Relaxed structures from a DFT study of interstitial B in AlN (P63mc)

They can include metastable forms and reference structures, such as a clean host or a free molecule. Learned potentials proposed many of the starting structures, and made any amorphous part.

A periodic cell (Al32BN32, net moment 1 μB), relaxed in HSE06:
65
Lattice="7.7677 2.6908 -4.9791 -1.5535 8.0724 -4.9791 7.7677 2.6908 4.9791" pbc="T T T"
N 4.669 9.887 -8.096
Al 6.058 8.939 -7.329
N 7.642 9.976 -7.217
N 4.687 6.282 -5.608
N 7.793 6.297 -5.604
N 3.106 8.975 -5.6
N 10.906 11.684 -5.605
N 6.136 8.934 -5.457
N 9.424 8.943 -5.534
Al 7.784 9.897 -5.164
Al 7.819 4.487 -5.035
Al 6.228 7.145 -4.986
Al 3.114 7.173 -5.034
Al 9.364 7.152 -5.009
Al 4.622 9.899 -4.98
Al 10.944 9.897 -5.012
Al 12.483 12.571 -5.033
B 0.189 7.107 -3.535
N 1.613 4.469 -3.108
N 4.698 4.503 -3.109
N 7.788 4.526 -3.118
N 10.869 4.483 -3.105
N 9.354 7.15 -3.136
N 3.187 7.189 -3.111
N 6.248 7.162 -3.118
N 12.453 7.2 -3.119
N 4.634 9.915 -3.112
N 7.792 9.889 -3.147
N 10.947 9.904 -3.139
N 14.014 9.929 -3.103
Al 6.199 8.977 -2.655
Al 9.39 8.967 -2.67
Al 0.03 3.624 -2.515
Al 3.165 3.587 -2.51
Al 6.249 3.607 -2.524
Al 4.723 6.286 -2.506
Al 7.791 6.318 -2.517
Al 10.914 6.301 -2.526
Al 3.121 8.981 -2.516
Al 12.462 8.981 -2.524
Al 10.887 11.674 -2.52
Al 9.303 3.795 -2.351
Al 1.737 6.213 -2.439
N 1.581 0.974 -0.774
N 9.42 8.95 -0.811
N 6.191 8.963 -0.769
N 3.154 3.586 -0.617
N 6.245 3.608 -0.627
N 4.717 6.295 -0.613
N 7.797 6.334 -0.618
N 10.916 6.31 -0.631
N 14.014 6.3 -0.608
N 9.347 3.732 -0.48
Al 7.806 9.881 -0.52
Al 9.361 7.228 -0.053
Al 3.103 1.787 -0.048
Al 4.69 4.504 -0.036
Al 10.943 4.544 -0.007
Al 7.753 4.558 0
Al 6.251 7.237 -0.047
Al 12.459 7.194 -0.031
N 7.742 4.538 1.867
N 10.937 4.518 1.86
Al 9.339 3.654 2.319
Al 6.227 3.616 2.475

A periodic cell (Al32BN32, charge -1, net moment 2 μB), relaxed in HSE06:
65
Lattice="7.7677 2.6908 -4.9791 -1.5535 8.0724 -4.9791 7.7677 2.6908 4.9791" pbc="T T T"
N 4.681 9.849 -8.033
N 7.796 9.9 -8.035
Al 3.124 8.978 -7.452
Al 6.255 8.983 -7.449
N 4.653 6.299 -5.559
N 6.277 8.949 -5.564
N 3.172 8.984 -5.565
N 7.875 6.368 -5.538
N 9.346 8.973 -5.55
N 10.847 11.517 -5.514
Al 6.256 7.14 -4.965
Al -0.016 7.243 -4.959
Al 3.115 7.21 -4.956
Al 4.732 9.868 -5.024
Al 4.528 4.518 -4.94
Al 9.398 7.223 -4.938
Al 10.888 9.803 -4.931
Al 7.807 9.869 -4.949
Al 12.399 12.441 -4.946
Al 8.042 4.632 -4.848
N 3.136 7.205 -3.064
N 6.254 7.178 -3.067
N 12.451 7.234 -3.148
N 4.733 9.842 -3.149
N 14.008 9.882 -3.051
N 1.552 4.513 -3.033
N 4.653 4.501 -3.049
N 10.96 4.519 -3.031
N 7.917 4.562 -2.961
N 9.379 7.214 -3.043
N 7.806 9.886 -3.047
N 10.898 9.869 -3.037
Al 6.293 3.627 -2.606
Al 3.112 3.601 -2.468
Al 1.586 6.306 -2.465
Al 4.686 6.299 -2.484
Al 6.252 8.979 -2.49
Al 12.458 8.979 -2.475
Al 0.02 3.582 -2.448
Al 9.416 3.61 -2.428
Al 7.826 6.336 -2.435
Al 10.95 6.311 -2.421
Al 3.184 9.009 -2.424
Al 9.351 8.991 -2.438
N 13.112 5.784 -0.975
N 1.714 0.952 -0.562
N 3.154 3.605 -0.574
N 6.267 3.593 -0.639
N 4.686 6.287 -0.592
N 7.749 6.313 -0.555
N 6.23 8.959 -0.586
N 9.373 3.581 -0.55
N 10.715 6.326 -0.532
N 9.309 9.015 -0.545
B 14.233 6.433 -0.426
Al 3.228 1.829 0.044
Al 4.718 4.496 -0.044
Al 7.811 4.501 -0.035
Al 10.919 4.51 0.014
Al 6.216 7.18 0.026
Al 9.251 7.231 0.061
N 7.807 4.504 1.861
N 10.905 4.506 1.914
Al 6.217 3.58 2.378
Al 9.345 3.617 2.516

A periodic cell (Al32BN32, charge -2, net moment 1 μB), relaxed in HSE06:
65
Lattice="7.7677 2.6908 -4.9791 -1.5535 8.0724 -4.9791 7.7677 2.6908 4.9791" pbc="T T T"
N 4.695 9.829 -8.011
N 7.798 9.909 -8.037
Al 3.134 8.969 -7.448
Al 6.266 8.981 -7.438
N 3.159 8.997 -5.558
N 6.287 8.966 -5.553
N 4.649 6.322 -5.541
N 7.844 6.327 -5.537
N 9.339 8.938 -5.544
N 10.895 11.397 -5.529
Al 3.106 7.222 -4.951
Al 6.254 7.154 -4.96
Al -0.036 7.263 -4.964
Al 4.732 9.882 -5.012
Al 7.833 9.899 -4.955
Al 4.509 4.532 -4.916
Al 7.904 4.555 -4.879
Al 9.376 7.183 -4.944
Al 10.895 9.732 -4.911
Al 12.396 12.414 -4.917
N 3.136 7.212 -3.067
N 6.25 7.197 -3.064
N 9.384 7.214 -3.059
N 12.481 7.211 -3.131
N 4.733 9.875 -3.133
N 7.816 9.896 -3.052
N 1.546 4.531 -3.023
N 4.652 4.519 -3.034
N 10.961 4.521 -3.038
N 7.916 4.566 -2.964
N 10.909 9.844 -3.017
N 14.01 9.879 -3.046
Al 6.295 3.623 -2.636
Al 0.023 3.571 -2.453
Al 3.116 3.607 -2.474
Al 1.589 6.318 -2.455
Al 4.685 6.31 -2.472
Al 7.831 6.344 -2.453
Al 6.251 9.005 -2.48
Al 12.475 8.955 -2.452
Al 9.426 3.625 -2.431
Al 10.97 6.314 -2.404
Al 3.197 9.03 -2.404
Al 9.35 8.984 -2.434
N 12.864 5.635 -0.757
N 6.294 3.592 -0.655
N 1.666 0.967 -0.583
N 3.155 3.6 -0.577
N 9.453 3.609 -0.566
N 4.698 6.247 -0.581
N 7.734 6.333 -0.581
B 14.118 6.361 -0.563
N 6.236 8.946 -0.575
N 10.643 6.421 -0.55
N 9.288 9.051 -0.543
Al 7.867 4.516 -0.088
Al 3.193 1.829 0.043
Al 4.739 4.465 -0.031
Al 11.099 4.608 -0.042
Al 6.207 7.169 0.029
Al 9.204 7.271 0.069
N 7.882 4.547 1.771
N 10.95 4.522 1.893
Al 6.319 3.636 2.416
Al 9.368 3.643 2.474

A periodic cell (Al32BN32, charge -3), relaxed in HSE06:
65
Lattice="7.7677 2.6908 -4.9791 -1.5535 8.0724 -4.9791 7.7677 2.6908 4.9791" pbc="T T T"
N 7.841 9.761 -8.019
N 4.636 9.86 -8.033
Al 6.209 8.996 -7.458
Al 3.093 9.007 -7.401
N 7.621 6.343 -5.758
N 4.611 6.283 -5.554
N 6.188 8.989 -5.566
N 9.335 8.884 -5.513
N 3.048 9 -5.507
N 10.945 11.618 -5.507
Al 7.767 4.505 -5.109
Al 6.18 7.182 -5.007
Al 4.621 9.88 -4.98
Al -0.011 7.185 -4.942
Al 3.095 7.224 -4.914
Al 7.794 9.797 -4.95
Al 10.867 9.823 -4.939
Al 12.452 12.59 -4.944
Al 9.213 6.969 -4.813
N 8.985 5.272 -3.937
N 1.578 4.456 -3.089
N 4.623 4.458 -3.087
N 6.218 7.24 -3.093
N 12.377 7.173 -3.09
N 4.699 9.869 -3.085
N 7.768 9.866 -3.083
N 13.908 9.899 -3.105
B 7.932 4.514 -3.047
N 3.163 7.127 -3.022
N 10.883 9.924 -3.044
N 11.046 4.364 -2.915
N 9.358 7.407 -2.893
Al 6.269 3.631 -2.547
Al 4.73 6.235 -2.491
Al 10.782 6.219 -2.506
Al 6.237 9.004 -2.479
Al 12.395 8.966 -2.477
Al 9.459 3.465 -2.363
Al 3.097 3.566 -2.448
Al 1.608 6.198 -2.424
Al 7.814 6.393 -2.433
Al 3.23 8.909 -2.416
Al 9.335 9.112 -2.388
N 1.528 0.779 -0.745
N 13.931 6.261 -0.683
N 3.091 3.583 -0.57
N 6.183 3.581 -0.601
N 4.668 6.26 -0.588
N 10.872 6.259 -0.582
N 6.211 8.977 -0.578
N 9.416 3.516 -0.465
N 7.771 6.376 -0.501
N 9.334 9.023 -0.504
Al 7.791 4.495 -0.191
Al 4.633 4.462 -0.006
Al 10.936 4.47 0.013
Al 6.186 7.196 0.01
Al 9.352 7.21 0.004
Al 12.426 7.165 -0.008
Al 2.848 1.83 0.174
N 7.743 4.495 1.797
N 10.888 4.493 1.899
Al 6.194 3.602 2.421
Al 9.3 3.597 2.393
Al 7.726 6.298 2.372

A periodic cell (Al32BN32, charge +3), relaxed in DD-RSH-CAM:
65
Lattice="7.7677 2.6908 -4.9791 -1.5535 8.0724 -4.9791 7.7677 2.6908 4.9791" pbc="T T T"
N 4.633 9.883 -7.988
N 7.789 9.881 -7.992
Al 3.075 8.965 -7.418
Al 6.213 8.997 -7.422
N 4.707 6.279 -5.557
N 7.77 6.361 -5.561
N 10.829 11.658 -5.563
N 3.07 8.968 -5.54
N 6.2 9.006 -5.54
N 9.331 8.992 -5.541
Al 3.149 7.18 -4.951
Al 6.214 7.231 -4.959
Al 4.639 9.894 -4.992
Al 7.774 9.889 -4.992
Al 4.612 4.538 -4.943
Al 9.332 7.228 -4.95
Al 10.858 9.873 -4.948
Al 7.766 4.716 -4.831
Al 0.186 7.095 -4.831
Al 12.251 12.482 -4.83
N 1.569 4.508 -3.065
N 4.681 4.5 -3.083
N 10.849 4.494 -3.085
N 3.117 7.189 -3.064
N 9.327 7.199 -3.058
N 12.425 7.203 -3.056
N 4.638 9.889 -3.098
N 7.776 9.888 -3.095
N 10.88 9.888 -3.056
N 13.984 9.923 -3.084
N 7.762 4.541 -3.01
N 6.218 7.212 -3.046
Al 6.209 9.009 -2.623
Al 0.012 3.632 -2.491
Al 3.109 3.607 -2.478
Al 4.667 6.308 -2.476
Al 10.872 6.299 -2.482
Al 3.097 8.977 -2.493
Al 9.332 8.988 -2.488
Al 12.433 9 -2.481
Al 6.207 3.618 -2.44
Al 9.319 3.615 -2.443
Al 1.591 6.283 -2.435
Al 7.778 6.348 -2.437
N 1.282 0.766 -0.606
N 3.092 3.598 -0.577
N 6.197 3.624 -0.56
N 9.306 3.622 -0.562
N 14.253 6.149 -0.606
N 4.665 6.324 -0.575
N 10.92 6.276 -0.579
N 7.771 6.351 -0.558
N 9.382 8.96 -0.579
N 6.215 9.31 -0.606
Al 3.166 1.856 0.042
Al 4.647 4.518 0.014
Al 7.756 4.527 -0.013
Al 10.851 4.496 0.02
Al 6.211 7.132 0.043
Al 9.361 7.176 0.027
N 7.759 4.534 1.881
N 10.868 4.502 1.932
Al 6.214 3.615 2.353
Al 9.306 3.611 2.355
B 7.77 2.716 4.27

A periodic cell (Al32BN32, charge +2, net moment 1 μB), relaxed in DD-RSH-CAM:
65
Lattice="7.7677 2.6908 -4.9791 -1.5535 8.0724 -4.9791 7.7677 2.6908 4.9791" pbc="T T T"
N 4.632 9.885 -7.981
N 7.784 9.884 -7.983
Al 3.068 8.964 -7.421
Al 6.209 8.996 -7.417
N 4.705 6.279 -5.552
N 7.77 6.342 -5.553
N 10.844 11.665 -5.553
N 3.061 8.964 -5.545
N 6.2 9.003 -5.539
N 9.336 8.987 -5.546
Al 4.664 4.509 -4.961
Al 3.14 7.176 -4.953
Al 9.333 7.218 -4.95
Al 4.628 9.889 -4.993
Al 7.778 9.887 -4.992
Al 10.867 9.874 -4.95
Al 6.216 7.228 -4.948
Al 7.764 4.674 -4.828
Al 0.145 7.118 -4.829
Al 12.285 12.505 -4.828
N 1.571 4.511 -3.062
N 4.679 4.5 -3.078
N 10.846 4.493 -3.081
N 3.116 7.187 -3.062
N 9.335 7.195 -3.057
N 4.613 9.875 -3.113
N 7.802 9.873 -3.11
N 10.888 9.884 -3.057
N 13.983 9.927 -3.081
N 7.76 4.54 -3.002
N 6.218 7.229 -3.042
N 12.443 7.194 -3.047
Al 6.208 9.052 -2.58
Al 0.008 3.635 -2.492
Al 3.11 3.602 -2.476
Al 4.672 6.309 -2.476
Al 10.885 6.294 -2.479
Al 3.092 8.979 -2.492
Al 9.337 8.987 -2.486
Al 12.443 8.993 -2.479
Al 6.205 3.619 -2.436
Al 9.319 3.619 -2.438
Al 1.59 6.284 -2.44
Al 7.775 6.355 -2.442
N 1.342 0.803 -0.584
N 3.096 3.594 -0.572
N 6.201 3.621 -0.561
N 9.308 3.623 -0.56
N 14.188 6.186 -0.583
N 4.672 6.324 -0.572
N 10.919 6.279 -0.573
N 7.771 6.361 -0.566
N 9.36 8.973 -0.574
N 6.212 9.239 -0.584
Al 3.109 1.82 0.023
Al 4.657 4.513 0.027
Al 7.754 4.541 -0.014
Al 10.853 4.496 0.031
Al 6.215 7.2 0.022
Al 9.36 7.186 0.026
N 10.853 4.494 1.937
N 7.759 4.561 1.866
Al 6.251 3.593 2.397
Al 9.27 3.591 2.399
B 7.767 2.717 4.046

A periodic cell (Al32BN32, charge +1), relaxed in DD-RSH-CAM:
65
Lattice="7.7677 2.6908 -4.9791 -1.5535 8.0724 -4.9791 7.7677 2.6908 4.9791" pbc="T T T"
N 4.704 9.878 -8.081
N 7.797 9.887 -7.432
Al 6.081 8.904 -7.323
N 4.691 6.291 -5.603
N 7.795 6.302 -5.597
N 3.117 8.98 -5.599
N 10.901 11.681 -5.598
N 6.19 8.967 -5.473
N 9.397 8.964 -5.473
Al 7.811 4.496 -5.032
Al 9.36 7.147 -4.987
Al 3.123 7.179 -5.032
Al 6.234 7.15 -4.989
Al 4.633 9.906 -4.985
Al 7.793 9.89 -5.013
Al 10.952 9.904 -4.987
Al 12.474 12.571 -5.032
B 0.029 7.196 -3.73
N 1.593 4.521 -3.1
N 4.698 4.501 -3.112
N 7.812 4.498 -3.102
N 10.878 4.492 -3.104
N 9.355 7.149 -3.12
N 3.128 7.18 -3.1
N 6.238 7.156 -3.125
N 12.451 7.2 -3.115
N 4.631 9.908 -3.12
N 10.947 9.907 -3.12
N 14.01 9.916 -3.104
N 7.791 9.891 -3.022
Al 6.154 8.95 -2.638
Al 9.43 8.945 -2.636
Al 0.025 3.629 -2.511
Al 3.159 3.604 -2.516
Al 6.246 3.607 -2.52
Al 4.706 6.282 -2.516
Al 7.79 6.308 -2.516
Al 10.919 6.301 -2.518
Al 3.116 8.984 -2.511
Al 12.464 8.976 -2.518
Al 10.893 11.683 -2.516
Al 9.345 3.792 -2.344
Al 1.745 6.206 -2.345
N 1.577 0.999 -0.773
N 9.421 8.95 -0.771
N 6.17 8.955 -0.773
Al 7.796 9.888 -0.729
N 3.146 3.6 -0.622
N 6.24 3.61 -0.626
N 4.702 6.295 -0.622
N 7.796 6.321 -0.62
N 10.912 6.303 -0.624
N 14.016 6.296 -0.612
N 9.344 3.666 -0.494
Al 3.11 1.8 -0.053
Al 6.243 7.226 -0.053
Al 9.359 7.217 -0.053
Al 4.686 4.508 -0.034
Al 7.752 4.546 -0.006
Al 10.939 4.537 -0.009
Al 12.462 7.194 -0.031
N 7.749 4.546 1.859
N 10.936 4.531 1.854
Al 9.341 3.707 2.341
Al 6.229 3.617 2.469

A periodic cell (Al32BN32, net moment 1 μB), relaxed in DD-RSH-CAM:
65
Lattice="7.7677 2.6908 -4.9791 -1.5535 8.0724 -4.9791 7.7677 2.6908 4.9791" pbc="T T T"
N 4.669 9.887 -8.094
Al 6.058 8.94 -7.328
N 7.643 9.975 -7.219
N 4.688 6.281 -5.608
N 7.793 6.298 -5.603
N 3.106 8.976 -5.601
N 10.905 11.684 -5.604
N 6.136 8.934 -5.459
N 9.424 8.943 -5.533
Al 7.784 9.898 -5.166
Al 7.819 4.487 -5.036
Al 6.227 7.147 -4.986
Al 3.115 7.173 -5.035
Al 9.364 7.153 -5.008
Al 4.622 9.899 -4.979
Al 10.943 9.896 -5.011
Al 12.482 12.571 -5.034
B 0.191 7.106 -3.534
N 1.614 4.469 -3.107
N 4.698 4.502 -3.11
N 7.789 4.526 -3.117
N 10.869 4.484 -3.105
N 3.187 7.188 -3.11
N 6.247 7.163 -3.12
N 9.354 7.151 -3.136
N 12.453 7.2 -3.119
N 4.634 9.914 -3.113
N 7.792 9.889 -3.146
N 10.945 9.903 -3.139
N 14.013 9.929 -3.103
Al 6.198 8.977 -2.653
Al 9.39 8.967 -2.666
Al 0.03 3.623 -2.515
Al 3.166 3.586 -2.51
Al 6.249 3.607 -2.524
Al 4.725 6.286 -2.506
Al 7.791 6.32 -2.518
Al 10.914 6.302 -2.525
Al 3.122 8.981 -2.515
Al 12.461 8.981 -2.523
Al 10.885 11.674 -2.521
Al 1.741 6.211 -2.435
Al 9.302 3.794 -2.35
N 1.581 0.974 -0.774
N 6.191 8.963 -0.768
N 9.419 8.951 -0.809
N 3.154 3.587 -0.618
N 6.245 3.608 -0.627
N 4.716 6.295 -0.613
N 7.797 6.334 -0.619
N 10.917 6.309 -0.631
N 14.014 6.299 -0.609
N 9.346 3.732 -0.482
Al 7.804 9.882 -0.524
Al 9.362 7.227 -0.054
Al 3.103 1.789 -0.049
Al 4.69 4.504 -0.036
Al 10.941 4.543 -0.007
Al 7.755 4.558 0
Al 6.25 7.236 -0.048
Al 12.46 7.193 -0.031
N 7.743 4.539 1.866
N 10.936 4.518 1.859
Al 9.339 3.654 2.321
Al 6.228 3.615 2.474

A periodic cell (Al32BN32, charge -1, net moment 2 μB), relaxed in DD-RSH-CAM:
65
Lattice="7.7677 2.6908 -4.9791 -1.5535 8.0724 -4.9791 7.7677 2.6908 4.9791" pbc="T T T"
N 4.681 9.848 -8.033
N 7.796 9.899 -8.035
Al 3.124 8.978 -7.451
Al 6.254 8.982 -7.449
N 4.653 6.299 -5.559
N 3.172 8.983 -5.565
N 6.276 8.95 -5.564
N 9.348 8.976 -5.55
N 7.877 6.37 -5.537
N 10.847 11.521 -5.516
Al 6.257 7.141 -4.964
Al -0.013 7.241 -4.959
Al 3.115 7.209 -4.956
Al 4.731 9.867 -5.022
Al 4.528 4.518 -4.941
Al 9.398 7.226 -4.94
Al 10.887 9.808 -4.934
Al 7.807 9.87 -4.95
Al 12.398 12.44 -4.947
Al 8.048 4.637 -4.846
N 3.136 7.203 -3.065
N 6.253 7.178 -3.066
N 12.448 7.234 -3.147
N 4.731 9.841 -3.147
N 14.008 9.881 -3.051
N 1.553 4.513 -3.036
N 4.652 4.501 -3.049
N 10.958 4.518 -3.032
N 7.916 4.562 -2.961
N 9.376 7.216 -3.045
N 7.805 9.886 -3.047
N 10.898 9.869 -3.04
Al 6.292 3.626 -2.6
Al 3.113 3.601 -2.467
Al 1.586 6.304 -2.466
Al 4.686 6.298 -2.482
Al 6.252 8.98 -2.49
Al 12.456 8.979 -2.476
Al 0.021 3.583 -2.448
Al 9.414 3.61 -2.428
Al 7.826 6.335 -2.434
Al 10.947 6.31 -2.423
Al 3.181 9.007 -2.426
Al 9.351 8.992 -2.44
N 13.118 5.787 -0.973
N 1.715 0.951 -0.561
N 3.154 3.606 -0.574
N 6.266 3.594 -0.634
N 9.371 3.582 -0.551
N 4.686 6.288 -0.591
N 7.752 6.313 -0.555
N 6.231 8.958 -0.585
N 10.719 6.324 -0.535
N 9.31 9.013 -0.547
B 14.236 6.434 -0.425
Al 3.228 1.829 0.042
Al 4.715 4.498 -0.042
Al 7.811 4.501 -0.033
Al 10.916 4.509 0.015
Al 6.218 7.179 0.026
Al 9.256 7.228 0.058
N 7.805 4.504 1.862
N 10.905 4.506 1.915
Al 6.213 3.578 2.376
Al 9.345 3.617 2.516

A periodic cell (Al32BN32, charge -2, net moment 1 μB), relaxed in DD-RSH-CAM:
65
Lattice="7.7677 2.6908 -4.9791 -1.5535 8.0724 -4.9791 7.7677 2.6908 4.9791" pbc="T T T"
N 4.694 9.829 -8.011
N 7.798 9.908 -8.037
Al 3.135 8.969 -7.447
Al 6.265 8.981 -7.438
N 3.158 8.996 -5.558
N 6.286 8.966 -5.553
N 4.649 6.321 -5.542
N 7.846 6.33 -5.538
N 9.341 8.941 -5.545
N 10.895 11.402 -5.532
Al 3.106 7.222 -4.951
Al 6.255 7.154 -4.96
Al -0.032 7.26 -4.964
Al 4.731 9.881 -5.01
Al 7.834 9.899 -4.956
Al 4.507 4.532 -4.915
Al 7.911 4.559 -4.877
Al 9.375 7.187 -4.945
Al 10.895 9.74 -4.915
Al 12.394 12.412 -4.916
N 3.136 7.209 -3.068
N 6.25 7.196 -3.064
N 9.381 7.216 -3.061
N 12.477 7.213 -3.13
N 4.732 9.872 -3.132
N 7.815 9.896 -3.053
N 1.548 4.53 -3.026
N 4.652 4.519 -3.034
N 10.96 4.52 -3.037
N 7.915 4.566 -2.964
N 10.908 9.846 -3.021
N 14.01 9.878 -3.047
Al 6.295 3.622 -2.63
Al 0.024 3.572 -2.454
Al 3.118 3.608 -2.472
Al 1.589 6.316 -2.456
Al 4.685 6.308 -2.471
Al 7.83 6.342 -2.452
Al 6.251 9.004 -2.48
Al 12.473 8.958 -2.452
Al 9.424 3.624 -2.431
Al 10.967 6.315 -2.406
Al 3.196 9.027 -2.406
Al 9.35 8.985 -2.436
N 12.867 5.637 -0.751
N 1.668 0.965 -0.581
N 3.154 3.601 -0.576
N 6.291 3.592 -0.648
N 9.449 3.608 -0.568
N 4.698 6.249 -0.581
N 7.737 6.333 -0.581
N 10.647 6.417 -0.552
B 14.12 6.361 -0.562
N 6.236 8.946 -0.575
N 9.29 9.047 -0.545
Al 7.866 4.517 -0.084
Al 3.193 1.829 0.043
Al 4.736 4.469 -0.03
Al 11.097 4.606 -0.039
Al 6.21 7.168 0.027
Al 9.211 7.266 0.066
N 7.881 4.547 1.773
N 10.951 4.522 1.896
Al 6.314 3.634 2.411
Al 9.368 3.643 2.475

A periodic cell (Al32BN32, charge -3), relaxed in DD-RSH-CAM:
65
Lattice="7.7677 2.6908 -4.9791 -1.5535 8.0724 -4.9791 7.7677 2.6908 4.9791" pbc="T T T"
N 7.841 9.762 -8.021
N 4.636 9.857 -8.034
Al 6.21 8.995 -7.459
Al 3.093 9.003 -7.404
N 7.621 6.346 -5.757
N 4.613 6.282 -5.555
N 6.19 8.99 -5.566
N 9.334 8.888 -5.515
N 3.053 8.996 -5.51
N 10.943 11.62 -5.51
Al 7.773 4.509 -5.113
Al 6.179 7.183 -5.008
Al 4.623 9.879 -4.979
Al -0.009 7.182 -4.945
Al 3.095 7.221 -4.916
Al 7.794 9.8 -4.948
Al 10.867 9.825 -4.941
Al 12.451 12.588 -4.945
Al 9.213 6.968 -4.815
N 8.983 5.273 -3.941
N 1.577 4.457 -3.087
N 4.621 4.46 -3.086
N 6.216 7.241 -3.094
N 12.381 7.174 -3.091
N 4.697 9.869 -3.084
N 7.769 9.865 -3.082
N 13.91 9.899 -3.106
B 7.932 4.515 -3.049
N 3.161 7.131 -3.024
N 10.881 9.92 -3.045
N 11.043 4.369 -2.917
N 9.359 7.403 -2.896
Al 6.262 3.626 -2.544
Al 4.726 6.238 -2.491
Al 10.785 6.222 -2.501
Al 6.236 9.005 -2.48
Al 12.396 8.967 -2.478
Al 9.464 3.464 -2.362
Al 3.096 3.566 -2.448
Al 1.606 6.199 -2.426
Al 7.815 6.399 -2.433
Al 3.225 8.913 -2.419
Al 9.336 9.104 -2.392
N 1.53 0.777 -0.744
N 13.933 6.262 -0.68
N 3.092 3.582 -0.569
N 6.183 3.581 -0.598
N 4.669 6.261 -0.588
N 10.871 6.26 -0.578
N 6.211 8.976 -0.579
N 9.415 3.518 -0.466
N 7.771 6.375 -0.501
N 9.335 9.02 -0.509
Al 7.79 4.495 -0.184
Al 4.633 4.462 -0.006
Al 10.934 4.469 0.015
Al 6.188 7.195 0.011
Al 9.35 7.209 0.007
Al 12.426 7.164 -0.007
Al 2.846 1.83 0.173
N 7.744 4.494 1.804
N 10.888 4.492 1.9
Al 6.194 3.601 2.425
Al 9.302 3.593 2.396
Al 7.726 6.298 2.376

A periodic cell (Al32BN32, charge +1), relaxed in HSE06:
65
Lattice="7.7677 2.6908 -4.9791 -1.5535 8.0724 -4.9791 7.7677 2.6908 4.9791" pbc="T T T"
N 4.583 9.873 -7.957
N 7.792 9.868 -7.957
Al 6.188 8.946 -7.508
N 4.6 6.233 -5.612
N 7.787 6.22 -5.608
N 3.033 8.926 -5.608
N 9.349 8.926 -5.609
N 10.854 11.654 -5.594
N 6.189 8.946 -5.522
Al 6.195 7.062 -5.13
Al 4.553 9.89 -5.129
Al 7.823 9.883 -5.13
Al 7.743 4.446 -5.004
Al 9.304 7.148 -4.996
Al 3.09 7.152 -5.005
Al 10.863 9.851 -5.004
Al 0.133 7.239 -4.835
Al 12.237 12.63 -4.837
N 6.191 7.072 -3.256
N 4.56 9.887 -3.255
N 7.814 9.881 -3.256
Al 6.186 8.948 -3.221
N 1.528 4.462 -3.121
N 4.621 4.47 -3.111
N 7.74 4.458 -3.112
N 10.842 4.472 -3.114
N 3.098 7.164 -3.108
N 9.286 7.158 -3.098
N 12.39 7.153 -3.114
N 10.851 9.847 -3.112
N 13.96 9.787 -2.977
Al 3.08 3.566 -2.522
Al 6.176 3.619 -2.497
Al 9.3 3.614 -2.498
Al 1.584 6.236 -2.497
Al 4.657 6.27 -2.54
Al 7.725 6.264 -2.541
Al 10.841 6.26 -2.521
Al 12.362 8.918 -2.498
Al 3.088 8.965 -2.544
Al 9.28 8.956 -2.541
Al 10.795 11.621 -2.497
B 6.185 8.949 -1.244
N 1.524 0.846 -0.616
N 3.081 3.565 -0.624
N 6.181 3.617 -0.629
N 9.297 3.607 -0.633
N 13.944 6.243 -0.614
N 4.657 6.273 -0.616
N 7.725 6.265 -0.615
N 10.84 6.261 -0.622
N 9.279 8.956 -0.615
Al 3.071 1.787 -0.029
Al 4.615 4.463 -0.029
Al 7.746 4.455 -0.026
Al 10.831 4.48 -0.027
Al 9.291 7.155 -0.036
Al 12.378 7.159 -0.026
N 6.183 8.949 0.047
Al 6.193 6.972 0.144
N 7.741 4.442 1.87
N 10.835 4.47 1.868
Al 6.176 3.549 2.435
Al 9.294 3.539 2.438
Al 7.788 6.217 2.482

A periodic cell (Al32BN32, charge +1), relaxed in DD-RSH-CAM:
65
Lattice="7.7677 2.6908 -4.9791 -1.5535 8.0724 -4.9791 7.7677 2.6908 4.9791" pbc="T T T"
N 4.585 9.872 -7.962
N 7.791 9.869 -7.963
Al 6.189 8.946 -7.503
N 4.599 6.233 -5.615
N 7.786 6.217 -5.61
N 3.034 8.929 -5.61
N 9.351 8.927 -5.61
N 10.854 11.656 -5.59
N 6.191 8.945 -5.512
Al 6.195 7.057 -5.127
Al 4.552 9.891 -5.126
Al 7.828 9.886 -5.127
Al 7.743 4.443 -5.001
Al 9.307 7.146 -4.999
Al 3.089 7.152 -5.006
Al 10.866 9.852 -5.001
Al 0.133 7.241 -4.834
Al 12.237 12.63 -4.834
N 6.191 7.074 -3.262
N 4.561 9.886 -3.261
N 7.811 9.881 -3.262
Al 6.186 8.948 -3.219
N 1.528 4.462 -3.115
N 4.622 4.472 -3.111
N 7.74 4.461 -3.108
N 10.845 4.472 -3.114
N 3.097 7.165 -3.11
N 9.287 7.158 -3.101
N 12.391 7.151 -3.114
N 10.849 9.845 -3.108
N 13.959 9.788 -2.984
Al 3.081 3.565 -2.523
Al 6.175 3.616 -2.497
Al 9.301 3.613 -2.499
Al 1.582 6.239 -2.496
Al 4.657 6.272 -2.543
Al 7.724 6.268 -2.543
Al 10.841 6.26 -2.521
Al 12.364 8.917 -2.499
Al 3.092 8.966 -2.543
Al 9.276 8.956 -2.542
Al 10.797 11.623 -2.497
B 6.185 8.948 -1.241
N 1.526 0.847 -0.615
N 3.084 3.563 -0.625
N 6.181 3.614 -0.631
N 9.298 3.607 -0.636
N 13.943 6.242 -0.611
N 4.657 6.271 -0.615
N 7.724 6.265 -0.612
N 10.837 6.262 -0.622
N 9.278 8.957 -0.612
Al 3.071 1.787 -0.029
Al 4.616 4.462 -0.029
Al 7.746 4.456 -0.027
Al 10.83 4.481 -0.027
Al 9.289 7.156 -0.031
Al 12.376 7.16 -0.027
N 6.185 8.948 0.037
Al 6.191 6.971 0.146
N 7.739 4.442 1.869
N 10.833 4.468 1.868
Al 6.176 3.546 2.436
Al 9.292 3.537 2.436
Al 7.784 6.217 2.483
